Crystal record: Co3PtSiGe (Pm)

This crystal was derived from Co3NiSiGe (Pm; itself made from Co2Si by substitution) by replacing Ni by Pt.

Method
We optimised the atoms and lattice with plane-wave PBE in our DFT code, keeping the symmetry. We then ran r2SCAN (our DFT code) and LDA (VASP) on the result. For comparison we relaxed it with the machine-learned potential SevenNet-0.

Computing times, on virtual CPUs of a shared Intel Xeon (Granite Rapids) server
Method | k-points | One run
PBE (our DFT code) | 7×9×5 | 1.8 min on 16 CPUs
LDA (VASP) | 7×9×5 | not given
r2SCAN (our DFT code) | 7×9×5 | 5.2 min on 6 CPUs
SevenNet-0 | n/a | under 1 s on 1 CPU
One run is the wall time to compute the 12-atom cell from scratch, at fixed geometry with those k-points, plus any analysis of its bands, orbitals and charges, which differs between methods.

The density of states is a broadened average over interpolated bands, and can be 20% or more from the value at the Fermi level itself. Bulk Co3PtSiGe was computed with parallel spins. At its relaxed geometry under PBE, one antiparallel start ends within 15 meV per magnetic atom, so the true order is left open.

Structure
The crystal is monoclinic (Pm). Its primitive cell in POSCAR format:
Co3PtSiGe
1.0
-0.0194 5.2068 0
0 0 -3.8167
-7.4126 -0.0605 0
Si Co Pt Ge
2 6 2 2
Direct
0.2064 0 0.1134
0.8364 0.5 0.8917
0.8277 0.5 0.5697
0.1675 0 0.4255
0.3099 0.5 0.9438
0.4531 0.5 0.2868
0.0375 0 0.7893
0.9738 0.5 0.215
0.6718 0 0.0616
0.5317 0 0.7098
0.7185 0 0.3936
0.2657 0.5 0.5998

Properties
Formation energy (eV/atom): PBE gives −0.283, SevenNet-0 gives −0.346
Spin moment per atom (μB): PBE gives 0.32, r2SCAN gives 0.45, LDA gives 0.19
Volume per atom (Å³): PBE gives 12.28, SevenNet-0 gives 12.37
Bulk modulus (GPa): SevenNet-0 gives 184
Density of states within 0.4 eV of E_F (states/eV per atom): PBE gives 0.80, r2SCAN gives 0.54, LDA gives 0.94

It has no band gap in PBE, and the states at the Fermi level are mainly Co d.

Stability
At 0 K, SevenNet-0 finds no imaginary vibration in a supercell of 48 atoms.